Relaxed structures: NbNi2Sn

The outermost plane of Sn on both faces of a (110) film of NbNi2Sn was replaced by Al, Ge or Pb. The film has 20 atoms in its cell. They relaxed, at the in-plane lattice that an earlier step gave it.

A (110) film of NbNi2Sn, about 11 Å thick, relaxed in PBEsol:
20
Lattice="4.3266 0 0 0 6.1188 0 0 0 21.6535" pbc="T T F"
Sn 2.163 0 6.177
Nb 2.163 3.059 6.599
Ni 0 1.691 6.693
Ni 0 4.428 6.693
Ni 2.163 1.424 8.503
Ni 2.163 4.695 8.503
Nb 0 0 8.611
Sn 0 3.059 8.826
Sn 2.163 0 10.827
Ni 0 1.381 10.827
Nb 2.163 3.059 10.827
Ni 0 4.737 10.827
Sn 0 3.059 12.828
Nb 0 0 13.043
Ni 2.163 1.424 13.151
Ni 2.163 4.695 13.151
Ni 0 1.691 14.961
Ni 0 4.428 14.961
Nb 2.163 3.059 15.054
Sn 2.163 0 15.476

A (110) film of NbNi2Sn, about 11 Å thick, relaxed in r2SCAN:
20
Lattice="4.3266 0 0 0 6.1188 0 0 0 21.6535" pbc="T T F"
Sn 2.163 0 6.145
Nb 2.163 3.059 6.54
Ni 0 1.686 6.66
Ni 0 4.433 6.66
Ni 2.163 1.438 8.479
Ni 2.163 4.681 8.479
Nb 0 0 8.596
Sn 0 3.059 8.794
Sn 2.163 0 10.827
Ni 0 1.398 10.827
Nb 2.163 3.059 10.827
Ni 0 4.721 10.827
Sn 0 3.059 12.859
Nb 0 0 13.058
Ni 2.163 1.438 13.174
Ni 2.163 4.681 13.174
Ni 0 1.686 14.994
Ni 0 4.433 14.994
Nb 2.163 3.059 15.114
Sn 2.163 0 15.509

A (110) film of NbNi2Sn, about 11 Å thick, with Al for the outermost Sn, relaxed in PBEsol:
20
Lattice="4.3266 0 0 0 6.1188 0 0 0 22.3004" pbc="T T F"
Al 2.163 0 6.826
Nb 2.163 3.059 6.912
Ni 0 1.576 7.035
Ni 0 4.543 7.035
Ni 2.163 1.476 8.805
Ni 2.163 4.643 8.805
Nb 0 0 8.934
Sn 0 3.059 9.121
Sn 2.163 0 11.15
Ni 0 1.409 11.15
Nb 2.163 3.059 11.15
Ni 0 4.71 11.15
Sn 0 3.059 13.179
Nb 0 0 13.367
Ni 2.163 1.476 13.496
Ni 2.163 4.643 13.496
Ni 0 1.576 15.265
Ni 0 4.543 15.265
Nb 2.163 3.059 15.388
Al 2.163 0 15.475

A (110) film of NbNi2Sn, about 11 Å thick, with Al for the outermost Sn, relaxed in r2SCAN:
20
Lattice="4.3266 0 0 0 6.1188 0 0 0 22.3004" pbc="T T F"
Al 2.163 0 6.803
Nb 2.163 3.059 6.849
Ni 0 1.558 6.996
Ni 0 4.561 6.996
Ni 2.163 1.497 8.771
Ni 2.163 4.621 8.771
Nb 0 0 8.924
Sn 0 3.059 9.082
Sn 2.163 0 11.15
Ni 0 1.435 11.15
Nb 2.163 3.059 11.15
Ni 0 4.684 11.15
Sn 0 3.059 13.218
Nb 0 0 13.377
Ni 2.163 1.497 13.529
Ni 2.163 4.621 13.529
Ni 0 1.558 15.305
Ni 0 4.561 15.305
Al 2.163 0 15.497
Nb 2.163 3.059 15.451

A (110) film of NbNi2Sn, about 11 Å thick, with Ge for the outermost Sn, relaxed in PBEsol:
20
Lattice="4.3266 0 0 0 6.1188 0 0 0 22.3004" pbc="T T F"
Ge 2.163 0 6.76
Nb 2.163 3.059 6.921
Ni 0 1.646 7.025
Ni 0 4.473 7.025
Ni 2.163 1.435 8.798
Ni 2.163 4.684 8.798
Nb 0 0 8.943
Sn 0 3.059 9.135
Sn 2.163 0 11.15
Ni 0 1.395 11.15
Nb 2.163 3.059 11.15
Ni 0 4.724 11.15
Sn 0 3.059 13.166
Nb 0 0 13.357
Ni 2.163 1.435 13.502
Ni 2.163 4.684 13.502
Ni 0 1.646 15.275
Ni 0 4.473 15.275
Nb 2.163 3.059 15.379
Ge 2.163 0 15.541

A (110) film of NbNi2Sn, about 11 Å thick, with Ge for the outermost Sn, relaxed in r2SCAN:
20
Lattice="4.3266 0 0 0 6.1188 0 0 0 22.3004" pbc="T T F"
Ge 2.163 0 6.739
Nb 2.163 3.059 6.863
Ni 0 1.64 6.99
Ni 0 4.479 6.99
Ni 2.163 1.453 8.776
Ni 2.163 4.666 8.776
Nb 0 0 8.929
Sn 0 3.059 9.102
Sn 2.163 0 11.15
Ni 0 1.413 11.15
Nb 2.163 3.059 11.15
Ni 0 4.706 11.15
Sn 0 3.059 13.199
Nb 0 0 13.371
Ni 2.163 1.453 13.524
Ni 2.163 4.666 13.524
Ni 0 1.64 15.311
Ni 0 4.479 15.311
Nb 2.163 3.059 15.438
Ge 2.163 0 15.561

A (110) film of NbNi2Sn, about 11 Å thick, with Pb for the outermost Sn, relaxed in PBEsol:
20
Lattice="4.3266 0 0 0 6.1188 0 0 0 22.3004" pbc="T T F"
Pb 2.163 0 6.273
Nb 2.163 3.059 6.945
Ni 0 1.722 7.039
Ni 0 4.396 7.039
Ni 2.163 1.393 8.805
Ni 2.163 4.726 8.805
Nb 0 0 8.923
Sn 0 3.059 9.18
Sn 2.163 0 11.15
Ni 0 1.359 11.15
Nb 2.163 3.059 11.15
Ni 0 4.76 11.15
Sn 0 3.059 13.121
Nb 0 0 13.377
Ni 2.163 1.393 13.496
Ni 2.163 4.726 13.496
Ni 0 1.722 15.261
Ni 0 4.396 15.261
Nb 2.163 3.059 15.355
Pb 2.163 0 16.027

A (110) film of NbNi2Sn, about 11 Å thick, with Pb for the outermost Sn, relaxed in r2SCAN:
20
Lattice="4.3266 0 0 0 6.1188 0 0 0 22.3004" pbc="T T F"
Pb 2.163 0 6.233
Nb 2.163 3.059 6.888
Ni 0 1.717 7.006
Ni 0 4.402 7.006
Ni 2.163 1.407 8.782
Ni 2.163 4.712 8.782
Nb 0 0 8.91
Sn 0 3.059 9.147
Sn 2.163 0 11.15
Ni 0 1.377 11.15
Nb 2.163 3.059 11.15
Ni 0 4.742 11.15
Sn 0 3.059 13.153
Nb 0 0 13.391
Ni 2.163 1.407 13.518
Ni 2.163 4.712 13.518
Ni 0 1.717 15.294
Ni 0 4.402 15.294
Nb 2.163 3.059 15.413
Pb 2.163 0 16.068
